Computed properties of MoPtMn2 (F-43m)

This crystal was modelled from FeCoNi2 (F-43m; itself made from Ni3Fe by substitution) by replacing Co by Pt, then replacing Ni by Mn, then replacing Fe by Mo.

Method
Structure relaxed by PBEsol in the program GPAW. Relaxed separately: the machine-learned potential MACE-MPA-0.

Computing times, on virtual CPUs of a shared server
Method | k-points | One run
PBEsol (GPAW) | 12×12×12 | 2.7 min on 2 CPUs
MACE-MPA-0 | n/a | under 1 s on 1 CPU
One run is the wall time to compute the 4-atom cell from scratch, at fixed geometry with those k-points, plus any analysis of its bands, orbitals and charges, which differs between methods.

The density of states is a broadened average over interpolated bands, and can be 20% or more from the value at the Fermi level itself. The formation energy's elemental references include antiferromagnetic fcc Mn. The Fermi velocity is from interpolated bands, which at times puts it 10 to 20% too low. Bulk MoPtMn2 was computed with parallel spins. At its relaxed geometry under PBEsol, one antiparallel start ends about 60 meV per magnetic atom higher, and no other order was tried.

Structure
The crystal is cubic (F-43m). Its primitive cell in JSON:
{"lattice_angstrom": [[0.0, 3.0147, 3.0147], [3.0147, 0.0, 3.0147], [3.0147, 3.0147, 0.0]], "species": ["Mo", "Pt", "Mn", "Mn"], "fractional": [[0.0, 0.0, 0.0], [0.75, 0.75, 0.75], [0.25, 0.25, 0.25], [0.5, 0.5, 0.5]]}

Stability
At 0 K, MACE-MPA-0 finds it unstable against strain. In PBEsol it is unstable against its elements.

Properties
Property | PBEsol | MACE-MPA-0
Formation energy (eV/atom) | 0.146 | 0.044
Spin moment per atom (μB) | 1.15 | n/a
Volume per atom (Å³) | 13.70 | 14.77
Density of states at E_F (states/eV per atom) | 1.18 | n/a
Mean Fermi velocity (10⁵ m/s) | 2.5 | n/a

It has no band gap in PBEsol, and the states at the Fermi level are mainly Mn d and Mo d.